Relaxed structures: La2Pt4Zn3Al

One point defect at a time was put into La2Pt4Zn3Al: Zn vacancy (5-fold site); Zn-on-La antisite; La-on-Pt antisite (site 2 of 3). The perfect cell has 30 atoms. Its lattice was held, and the atoms relaxed.

La2Pt4Zn3Al (P-4m2), relaxed in r2SCAN:
{"group": "P-4m2", "cell": {"a": 4.259, "c": 10.607}, "sites": [["Al", "1d", 0, 0, 0.5], ["La", "2g", 0, 0.5, 0.7579], ["Pt", "1a", 0, 0, 0], ["Pt", "1b", 0.5, 0.5, 0], ["Pt", "2g", 0, 0.5, 0.3684], ["Zn", "1c", 0.5, 0.5, 0.5], ["Zn", "2g", 0, 0.5, 0.1304]]}

La2Pt4Zn3Al (P-4m2), relaxed in PBEsol:
{"group": "P-4m2", "cell": {"a": 4.189, "c": 10.702}, "sites": [["Al", "1d", 0, 0, 0.5], ["La", "2g", 0, 0.5, 0.7582], ["Pt", "1a", 0, 0, 0], ["Pt", "1b", 0.5, 0.5, 0], ["Pt", "2g", 0, 0.5, 0.366], ["Zn", "1c", 0.5, 0.5, 0.5], ["Zn", "2g", 0, 0.5, 0.132]]}

A neutral Zn vacancy (5-fold site) in La2Pt4Zn3Al (P-4m2), 30-atom cell, relaxed in r2SCAN:
29
Lattice="4.2593 4.2593 0 -8.5186 4.2593 0 0 0 10.6073" pbc="T T T"
Zn -2.112 4.248 1.347
Zn -6.406 4.271 1.347
Zn 2.13 4.259 1.349
La -4.245 2.122 2.475
La -4.274 6.397 2.475
La 0 2.13 2.633
Pt -6.396 4.267 3.888
Pt -2.122 4.251 3.888
Pt 2.13 4.259 3.899
Zn -2.194 2.134 5.323
Al -4.259 4.259 5.314
Al -0.006 4.316 5.324
Zn -6.325 6.385 5.323
Zn -2.13 6.389 5.303
Al -4.254 8.462 5.324
Pt 0 2.13 6.635
Pt -4.292 2.152 6.779
Pt -4.227 6.367 6.779
La -2.065 4.185 8.109
La -6.454 4.334 8.109
La 2.13 4.259 8.067
Zn 0.05 6.333 9.325
Zn -4.309 6.445 9.325
Pt -0.015 0.176 10.545
Pt -1.961 2.116 10.549
Pt 1.961 2.143 10.549
Pt 0.015 4.083 10.545
Pt -4.259 4.259 10.597
Pt -2.13 6.389 10.597

A neutral Zn vacancy (5-fold site) in La2Pt4Zn3Al (P-4m2), 30-atom cell, relaxed in PBEsol:
29
Lattice="4.189 4.189 0 -8.378 4.189 0 0 0 10.702" pbc="T T T"
Zn -6.302 4.201 1.383
Zn -2.076 4.177 1.383
Zn 2.095 4.189 1.359
La -4.202 6.291 2.506
La 0.013 6.276 2.506
La 0 2.095 2.633
Pt -6.304 4.211 3.907
Pt -2.074 4.167 3.907
Pt 2.095 4.189 3.896
Zn -2.095 6.284 5.341
Zn -2.129 2.086 5.382
Al -4.189 4.189 5.354
Al 0.008 4.217 5.381
Zn -6.249 6.292 5.382
Al -4.197 8.35 5.381
Pt -4.217 2.111 6.844
Pt 0 2.095 6.799
Pt -4.161 6.267 6.844
La -2.04 4.123 8.173
La 2.095 4.189 8.17
La -6.338 4.255 8.173
Zn 0.035 6.242 9.37
Zn -4.224 6.325 9.37
Pt -0.007 0.16 10.623
Pt -1.945 2.089 10.629
Pt 1.945 2.1 10.629
Pt 0.007 4.029 10.623
Pt -4.189 4.189 10.699
Pt -2.095 6.284 10.698

A neutral Zn-on-La antisite in La2Pt4Zn3Al (P-4m2), 30-atom cell, relaxed in r2SCAN:
30
Lattice="4.2593 4.2593 0 -8.5186 4.2593 0 0 0 10.6073" pbc="T T T"
Pt -2.145 2.117 0.032
Pt 0.015 4.277 0.035
Pt -6.373 6.402 0.032
Pt -4.274 8.501 0.035
Pt -4.259 4.259 0.053
Pt -2.13 6.389 0.052
Zn -2.095 4.225 1.449
Zn -6.423 4.293 1.449
Zn 2.13 4.259 1.484
Zn 0 2.13 1.631
La -4.278 6.402 2.611
La 0.019 6.376 2.611
Pt -6.35 4.225 3.952
Pt -2.169 4.294 3.952
Pt 2.13 4.259 3.967
Al 0.005 0.078 5.276
Zn -2.07 2.141 5.286
Zn 2.07 2.118 5.286
Al -0.005 4.181 5.276
Al -4.259 4.259 5.352
Zn -2.13 6.389 5.367
Pt 0.046 6.344 6.687
Pt -4.306 6.434 6.687
Pt 0 2.13 6.761
La -6.395 4.26 8.079
La -2.124 4.258 8.079
La 2.13 4.259 8.083
Zn -4.262 2.135 9.234
Zn -4.257 6.384 9.234
Zn 0 2.13 9.257

A neutral Zn-on-La antisite in La2Pt4Zn3Al (P-4m2), 30-atom cell, relaxed in PBEsol:
30
Lattice="4.189 4.189 0 -8.378 4.189 0 0 0 10.702" pbc="T T T"
Pt -2.114 2.088 0.024
Pt 0.008 4.209 0.025
Pt -6.264 6.29 0.024
Pt -4.197 8.358 0.025
Pt -4.189 4.189 0.058
Pt -2.095 6.284 0.059
Zn -6.318 4.223 1.48
Zn -2.06 4.155 1.48
Zn 2.095 4.189 1.492
Zn 0 2.095 1.698
La -4.206 6.296 2.635
La 0.017 6.271 2.635
Pt -6.247 4.165 3.965
Pt -2.131 4.214 3.965
Pt 2.095 4.189 3.961
Al -0.001 0.079 5.32
Zn -2.041 2.095 5.339
Zn 2.041 2.094 5.339
Al 0.001 4.11 5.32
Al -4.189 4.189 5.401
Zn -2.095 6.284 5.407
Pt 0 2.095 6.849
Pt 0.042 6.233 6.773
Pt -4.231 6.334 6.773
La -6.293 4.196 8.143
La -2.085 4.182 8.143
La 2.095 4.189 8.167
Zn -4.201 2.107 9.298
Zn 0 2.095 9.329
Zn -4.177 6.271 9.298

A neutral La-on-Pt antisite (site 2 of 3) in La2Pt4Zn3Al (P-4m2), 30-atom cell, relaxed in r2SCAN:
{"group": "C222", "cell": {"a": 6.024, "b": 18.071, "c": 10.607}, "sites": [["Al", "2d", 0, 0, 0.5], ["Al", "4h", 0, 0.3227, 0.5], ["La", "2b", 0, 0.5, 0], ["La", "4k", 0.25, 0.25, 0.7722], ["La", "8l", 0.248, 0.41, 0.2637], ["Pt", "2a", 0, 0, 0], ["Pt", "4g", 0, 0.1561, 0], ["Pt", "4g", 0, 0.3436, 0], ["Pt", "4k", 0.25, 0.25, 0.3513], ["Pt", "8l", 0.2469, 0.4115, 0.6145], ["Zn", "2c", 0, 0.5, 0.5], ["Zn", "4h", 0, 0.1757, 0.5], ["Zn", "4k", 0.25, 0.25, 0.11], ["Zn", "8l", 0.2211, 0.0845, 0.8432]]}

A neutral La-on-Pt antisite (site 2 of 3) in La2Pt4Zn3Al (P-4m2), 30-atom cell, relaxed in PBEsol:
{"group": "C222", "cell": {"a": 5.924, "b": 17.772, "c": 10.702}, "sites": [["Al", "2d", 0, 0, 0.5], ["Al", "4h", 0, 0.3234, 0.5], ["La", "2b", 0, 0.5, 0], ["La", "4k", 0.25, 0.25, 0.7717], ["La", "8l", 0.2469, 0.4108, 0.2633], ["Pt", "2a", 0, 0, 0], ["Pt", "4g", 0, 0.1569, 0], ["Pt", "4g", 0, 0.3427, 0], ["Pt", "4k", 0.25, 0.25, 0.3504], ["Pt", "8l", 0.2471, 0.4118, 0.6182], ["Zn", "2c", 0, 0.5, 0.5], ["Zn", "4h", 0, 0.1751, 0.5], ["Zn", "4k", 0.25, 0.25, 0.1138], ["Zn", "8l", 0.222, 0.0847, 0.8441]]}
